Relaxed structures: CsRbAuP

One point defect at a time was put into CsRbAuP: Cs-on-Rb antisite; Cs interstitial; He interstitial. The perfect cell has 32 atoms. Its lattice was held, and the atoms relaxed.

A neutral Cs-on-Rb antisite in CsRbAuP (Ama2), 32-atom cell, relaxed in r2SCAN:
32
Lattice="-6.5959 7.6262 0 6.5959 7.6262 0 0 0 -10.6286" pbc="T T T"
Cs 1.649 6.503 -10.615
Cs -1.664 8.754 -10.613
Cs 4.962 8.754 -10.613
Rb -1.673 4.95 -8.962
Rb 1.649 10.28 -8.961
Rb -1.625 12.576 -8.962
Rb 1.649 2.683 -8.935
P -4.947 5.828 -7.222
Au -3.318 7.602 -7.209
Au 0.02 15.228 -7.209
P 1.649 5.894 -7.07
Au -0.011 7.626 -7.148
Au 3.309 7.626 -7.148
P -1.68 9.349 -7.058
P 4.978 9.349 -7.058
Cs 1.649 2.68 -5.315
Cs -1.641 4.943 -5.33
Cs 1.649 10.308 -5.335
Cs -1.657 12.569 -5.33
Cs -4.947 6.527 -3.713
Rb 1.649 6.479 -3.613
Rb -1.623 8.788 -3.6
Rb 4.921 8.788 -3.6
Au 0 3.836 -1.829
Au 3.298 3.836 -1.829
P -1.658 5.565 -1.777
P 1.649 9.691 -1.777
Au -0.005 11.428 -1.838
Au 3.303 11.428 -1.838
P -1.64 13.191 -1.777
P 1.649 2.101 -1.749
Cs -4.947 6.508 -0.048

A neutral Cs-on-Rb antisite in CsRbAuP (Ama2), 32-atom cell, relaxed in PBEsol:
32
Lattice="-6.4182 7.5862 0 6.4182 7.5862 0 0 0 -10.481" pbc="T T T"
Cs 1.605 6.481 -10.471
Cs -1.617 8.698 -10.468
Cs 4.826 8.698 -10.468
Rb 1.605 2.676 -8.819
Rb -1.621 4.917 -8.844
Rb 1.605 10.237 -8.841
Rb -1.588 12.503 -8.844
P -4.814 5.775 -7.102
Au -6.401 7.568 -7.101
Au -3.226 7.568 -7.101
P 1.605 5.825 -6.973
Au -0.008 7.584 -7.049
Au 3.217 7.584 -7.049
P -1.628 9.334 -6.96
P 4.837 9.334 -6.96
Cs -1.603 4.908 -5.255
Cs 1.605 10.265 -5.258
Cs -1.606 12.494 -5.255
Cs 1.605 2.674 -5.239
Cs -4.814 6.495 -3.651
Rb 1.605 6.451 -3.576
Rb -1.583 8.733 -3.563
Rb 4.792 8.733 -3.563
Au 0.003 3.812 -1.803
Au 3.206 3.812 -1.803
P -1.61 5.566 -1.751
Au -0.006 11.371 -1.813
Au 3.215 11.371 -1.813
P -1.599 13.152 -1.751
P 1.605 2.05 -1.724
P 1.605 9.611 -1.748
Cs -4.814 6.48 -0.036

A neutral Cs interstitial in CsRbAuP (Ama2), 32-atom cell, relaxed in r2SCAN:
33
Lattice="-6.5959 7.6262 0 6.5959 7.6262 0 0 0 -10.6286" pbc="T T T"
Cs -1.902 8.777 -10.591
Cs -5.105 6.712 -10.531
Cs 1.407 6.609 -10.422
Cs 4.713 8.855 -10.445
Rb 1.352 10.437 -9.064
Rb -1.797 12.698 -9.058
Rb 1.449 2.829 -8.88
Rb -1.891 5.028 -8.846
Au -3.483 7.774 -7.152
Au 3.077 7.758 -7.218
P -1.9 9.596 -7.179
Au -0.3 7.784 -7.091
P -5.081 5.984 -7.024
Au 6.473 7.747 -7.033
P 1.377 6.091 -6.882
P 4.776 9.433 -6.903
Cs 1.679 3.005 -5.395
Cs 1.278 10.451 -5.408
Cs -1.751 12.714 -5.385
Cs -2.036 4.88 -5.346
Rb 3.115 7.868 -3.898
Cs -2.042 8.934 -3.638
Rb -0.641 1.366 -3.465
Rb -4.932 6.328 -3.518
Rb 0.479 6.295 -3.387
P 5.079 5.945 -1.851
Au 3.314 4.322 -1.832
P 1.121 9.551 -1.838
Au 2.898 11.16 -1.836
Au -0.208 11.552 -1.794
P 1.747 2.529 -1.617
P -2.141 5.334 -1.599
Au -0.23 3.882 -1.437

A neutral Cs interstitial in CsRbAuP (Ama2), 32-atom cell, relaxed in PBEsol:
33
Lattice="-6.4182 7.5862 0 6.4182 7.5862 0 0 0 -10.481" pbc="T T T"
Cs -4.97 6.683 -10.381
Cs -1.847 8.729 -10.425
Cs 1.364 6.586 -10.288
Cs 4.592 8.79 -10.307
Rb 1.328 10.384 -8.934
Rb -1.752 12.624 -8.928
Rb 1.408 2.822 -8.757
Rb -1.844 4.993 -8.733
Au 2.991 7.714 -7.145
P -1.842 9.563 -7.054
Au -3.392 7.729 -7.039
Au -0.283 7.732 -6.981
P -4.956 5.926 -6.928
Au 6.288 7.714 -6.935
P 1.348 6.009 -6.803
P 4.633 9.426 -6.821
Cs 1.641 2.986 -5.32
Cs -1.981 4.849 -5.28
Cs 1.236 10.414 -5.329
Cs -1.709 12.641 -5.305
Rb 3.02 7.836 -3.894
Cs -1.979 8.883 -3.571
Rb -4.799 6.315 -3.482
Rb -0.628 1.37 -3.413
Rb 0.478 6.239 -3.345
Au 3.23 4.27 -1.793
P 4.936 5.935 -1.827
P 1.101 9.487 -1.807
Au 2.831 11.128 -1.803
Au -0.2 11.494 -1.775
P 1.702 2.468 -1.577
P -2.084 5.368 -1.57
Au -0.233 3.859 -1.411

A neutral He interstitial in CsRbAuP (Ama2), 32-atom cell, relaxed in r2SCAN:
33
Lattice="-6.5959 7.6262 0 6.5959 7.6262 0 0 0 -10.6286" pbc="T T T"
Cs 1.65 6.513 -10.6
Cs 4.946 8.74 -10.6
Rb 1.65 10.299 -8.963
Rb -1.65 12.58 -8.963
Rb 1.639 2.668 -8.909
Rb -1.639 4.958 -8.909
Au -3.298 7.626 -7.168
P -4.949 5.883 -7.106
Au 0.007 7.631 -7.149
Au 3.298 7.626 -7.137
Au 6.589 7.621 -7.149
P -1.647 9.37 -7.106
P 1.649 5.884 -7.046
P 4.947 9.368 -7.046
Cs 1.699 10.329 -5.352
Cs -1.699 12.549 -5.352
Cs 1.643 2.654 -5.27
Cs -1.643 4.972 -5.27
Rb -5.163 6.432 -3.697
Rb -1.433 8.821 -3.697
Rb 1.689 6.439 -3.577
Rb 4.907 8.813 -3.577
He -3.298 7.626 -2.354
Au -3.262 3.878 -1.859
Au -3.334 11.374 -1.859
P 1.697 9.743 -1.791
Au 0 11.439 -1.842
P -1.697 13.136 -1.791
P 1.571 2.052 -1.708
Au 0 3.813 -1.704
P -1.571 5.575 -1.708
Cs -4.947 6.482 -0.013
Cs -1.649 8.77 -0.013

A neutral He interstitial in CsRbAuP (Ama2), 32-atom cell, relaxed in PBEsol:
33
Lattice="-6.4182 7.5862 0 6.4182 7.5862 0 0 0 -10.481" pbc="T T T"
Cs 1.609 6.491 -10.461
Cs 4.809 8.682 -10.461
Rb 1.593 2.659 -8.802
Rb -1.593 4.928 -8.802
Rb 1.613 10.252 -8.84
Rb -1.613 12.507 -8.84
Au -3.209 7.586 -7.064
P -4.817 5.82 -7.001
P 1.606 5.819 -6.953
Au 0.009 7.591 -7.05
Au 3.209 7.586 -7.038
Au 6.409 7.582 -7.05
P -1.602 9.352 -7.001
P 4.812 9.354 -6.953
Cs 1.65 10.285 -5.274
Cs -1.65 12.473 -5.274
Cs 1.596 2.653 -5.204
Cs -1.596 4.934 -5.204
Rb -5.008 6.407 -3.65
Rb -1.41 8.765 -3.65
Rb 1.643 6.413 -3.542
Rb 4.775 8.76 -3.542
He -3.209 7.586 -2.25
Au -3.167 3.864 -1.831
P 1.659 9.666 -1.76
Au -3.251 11.308 -1.831
Au 0 11.379 -1.819
P -1.659 13.092 -1.76
P 1.517 2.002 -1.689
Au 0 3.793 -1.681
P -1.517 5.584 -1.689
Cs -4.828 6.452 -0.005
Cs -1.59 8.72 -0.005
